Relaxed structures: Hf6CN

Superlattices of Hf6CN and Zr6CN were built with (0001) interfaces. Each has n planes of Hf and then n of Zr, and n was varied. Each stands free: its atoms and lattice relaxed, so the two kinds of layer share one in-plane lattice. The two pure crystals are given unstrained, in the same structure.

Hf3Zr3CN (P3), 1 + 1 superlattice, relaxed in PBEsol (Quantum ESPRESSO):
{"group": "P3", "cell": {"a": 5.596, "c": 5.229}, "sites": [["C", "1b", "1/3", "2/3", 0.7547], ["Hf", "3d", 0.3469, 0.3463, 0.0022], ["N", "1c", "2/3", "1/3", 0.243], ["Zr", "3d", 0.3472, 0.0012, 0.4985]]}

Hf3Zr3CN (P312), 2 + 2 superlattice, relaxed in PBEsol (Quantum ESPRESSO):
{"group": "P312", "cell": {"a": 5.595, "c": 10.459}, "sites": [["C", "1c", "1/3", "2/3", 0], ["C", "1d", "1/3", "2/3", 0.5], ["Hf", "6l", 0.3469, 0.0008, 0.3755], ["N", "2i", "2/3", "1/3", 0.255], ["Zr", "6l", 0.3473, 0.0009, 0.8726]]}

Zr6CN (P312), relaxed in PBEsol (Quantum ESPRESSO):
{"group": "P312", "cell": {"a": 5.642, "c": 5.255}, "sites": [["C", "1d", "1/3", "2/3", 0.5], ["N", "1e", "2/3", "1/3", 0], ["Zr", "6l", 0.3484, 0.001, 0.248]]}
